Relaxed structures: YNbO4

The amount of N in YNbO4 was varied, by putting it in place of one O atom (4-fold site) in cells of 48, 24 and 12 atoms. In each cell the atoms and the lattice relaxed.

N substituting for O (4-fold site) in YNbO4 (C2/c), 3.12% N, spin-polarized, relaxed in r2SCAN:
48
Lattice="-0.3233 -0.0075 -7.6167 -6.9042 -5.4952 3.7708 -6.9117 5.5126 3.7817" pbc="T T T"
O -4.953 -2.337 -5.075
O -4.503 0.337 -4.957
Y -2.821 -1.414 -4.778
O -1.246 0.381 -4.596
O -6.642 2.299 -3.226
O -6.18 -0.363 -3.045
Y -8.088 -4.098 -2.899
Nb -8.064 1.168 -2.879
Y -4.529 1.412 -2.88
O -2.913 -0.352 -2.694
O -5.995 -3.202 -2.493
O -9.489 2.31 -2.549
O -8.345 -2.299 -1.304
O -4.785 3.154 -1.327
O -0.796 0.351 -1.156
O -7.876 0.359 -1.135
Y -6.232 -1.411 -0.963
Nb -9.765 -1.16 -0.972
Nb -2.687 -1.171 -0.975
Nb -6.188 4.328 -1.042
O -11.665 0.353 -0.86
O -4.604 0.359 -0.794
O -11.187 -2.302 -0.657
O -4.116 -2.296 -0.623
O -7.633 3.214 -0.627
O -9.989 2.364 0.547
O -6.465 -3.172 0.595
O -2.955 2.303 0.609
O -2.493 -0.35 0.753
O -9.604 -0.314 0.779
Nb -11.453 1.257 0.824
Nb -7.897 -4.312 0.894
Nb -4.386 1.165 0.932
Y -7.917 1.442 0.931
O -13.438 -0.388 1.02
O -6.274 -0.356 1.115
O -9.323 -3.177 1.255
O -5.802 2.309 1.277
O -8.172 3.2 2.486
N -11.256 0.342 2.553
Y -9.576 -1.446 2.848
Nb -6.051 -1.167 2.841
Y -6.071 4.094 2.798
O -7.951 0.354 3.013
O -7.474 -2.31 3.185
O -12.917 -0.313 4.468
Y -11.264 1.442 4.716
O -9.634 -0.359 4.912

N substituting for O (4-fold site) in YNbO4 (C2/c), 3.12% N, spin-polarized, relaxed in PBEsol:
48
Lattice="-0.3346 -0.0094 -7.6151 -6.8142 -5.451 3.7546 -6.829 5.4796 3.7686" pbc="T T T"
O -4.482 0.326 -4.942
Y -2.799 -1.417 -4.779
O -1.21 0.361 -4.621
O -6.579 2.298 -3.242
O -6.139 -0.344 -3.034
Y -8.005 -4.054 -2.917
Nb -7.978 1.137 -2.894
Y -4.485 1.411 -2.888
O -2.86 -0.338 -2.722
O -9.382 2.303 -2.56
O -5.932 -3.164 -2.499
O -8.258 -2.286 -1.329
O -4.743 3.132 -1.344
O -7.814 0.35 -1.126
O -0.809 0.339 -1.139
Nb -6.12 4.337 -1.06
Y -6.164 -1.404 -0.972
Nb -9.656 -1.119 -0.994
Nb -2.658 -1.134 -0.981
O -11.498 0.342 -0.902
O -4.529 0.348 -0.825
O -11.056 -2.285 -0.674
O -4.067 -2.284 -0.626
O -7.545 3.196 -0.63
O -9.89 2.351 0.531
O -6.394 -3.139 0.578
O -2.93 2.295 0.598
O -9.506 -0.301 0.782
O -2.484 -0.338 0.769
Nb -11.336 1.218 0.818
Nb -7.804 -4.304 0.873
Nb -4.339 1.131 0.924
Y -7.831 1.45 0.917
O -13.241 -0.346 0.964
O -6.176 -0.337 1.082
O -9.21 -3.146 1.238
O -5.732 2.302 1.272
O -4.577 -2.313 2.521
O -8.08 3.181 2.467
N -11.135 0.327 2.552
Y -9.466 -1.433 2.827
Nb -5.976 -1.127 2.828
Y -5.995 4.063 2.784
O -7.829 0.35 2.976
O -7.379 -2.292 3.175
O -12.777 -0.288 4.461
Y -11.126 1.446 4.688
O -9.486 -0.339 4.868

N substituting for O (4-fold site) in YNbO4 (C2/c), 6.25% N, spin-polarized, relaxed in r2SCAN:
24
Lattice="0.1822 -5.5078 3.8109 0.1706 5.5206 3.8296 -7.0596 0.0075 -0.0598" pbc="T T T"
O -2.549 -0.319 0.798
Nb -4.382 1.23 0.842
O -6.342 -0.39 1.041
O -4.599 -2.354 2.504
O -1.11 3.213 2.544
N -4.187 0.335 2.587
Nb -5.996 -1.155 2.761
Y -6.061 4.106 2.807
Y -2.455 -1.444 2.87
O -0.883 0.377 3.039
O -0.367 -2.301 3.242
O -3.939 3.227 3.198
O -2.741 -3.16 4.385
O -6.279 2.326 4.392
O -5.837 -0.324 4.518
Y -4.158 1.441 4.745
Y -0.679 -4.08 4.774
Nb -0.637 1.172 4.766
O -2.54 -0.356 4.939
O -5.634 -3.205 5.123
O -2.056 2.323 5.117
O -0.47 0.361 6.516
Nb -2.34 -1.141 6.674
O -4.243 0.361 6.787

N substituting for O (4-fold site) in YNbO4 (C2/c), 6.25% N, spin-polarized, relaxed in PBEsol:
24
Lattice="0.1953 -5.4682 3.803 0.1694 5.4844 3.8274 -6.9824 0.0166 -0.0743" pbc="T T T"
O -2.524 -0.311 0.812
Nb -4.355 1.191 0.851
O -6.229 -0.346 1.002
O -4.552 -2.341 2.476
O -1.103 3.188 2.534
N -4.136 0.313 2.592
Nb -5.921 -1.11 2.737
Y -5.993 4.083 2.794
Y -2.432 -1.439 2.865
O -0.838 0.364 3.01
O -0.353 -2.284 3.247
O -3.893 3.203 3.194
O -2.718 -3.135 4.374
O -6.211 2.336 4.371
O -5.774 -0.296 4.513
Y -4.106 1.443 4.724
Y -0.669 -4.033 4.766
Nb -0.625 1.144 4.755
O -2.475 -0.337 4.905
O -5.564 -3.157 5.109
O -2.024 2.315 5.112
O -0.467 0.354 6.524
Nb -2.302 -1.102 6.657
O -4.148 0.35 6.751

N substituting for O (4-fold site) in YNbO4 (C2/c), 12.5% N, spin-polarized, relaxed in r2SCAN:
12
Lattice="3.3269 -0.0128 -3.8075 -3.7184 -0.0115 -3.9046 -3.5237 5.5161 -0.0312" pbc="T T T"
Y -1.208 1.412 -6.734
O -3.163 5.087 -6.629
O -1.459 3.182 -5.139
Nb -2.859 4.375 -4.876
O -1.245 0.333 -4.697
O -4.262 3.202 -4.461
O 0.431 2.321 -3.242
O -2.771 5.182 -3.054
Nb -1.002 1.176 -2.979
O -2.426 2.277 -2.502
N -0.893 0.348 -1.178
Y -2.634 4.055 -0.969

N substituting for O (4-fold site) in YNbO4 (C2/c), 12.5% N, spin-polarized, relaxed in PBEsol:
12
Lattice="3.2863 -0.0251 -3.7918 -3.6881 0.0024 -3.9019 -3.5087 5.4826 -0.0377" pbc="T T T"
Y -1.233 1.411 -6.724
O -3.116 5.09 -6.637
O -1.48 3.149 -5.146
Nb -2.859 4.371 -4.875
O -1.204 0.316 -4.7
O -4.246 3.178 -4.454
O 0.389 2.31 -3.226
O -2.75 5.157 -3.045
Nb -1.031 1.141 -2.948
O -2.427 2.287 -2.503
N -0.868 0.321 -1.163
Y -2.639 4.029 -0.966
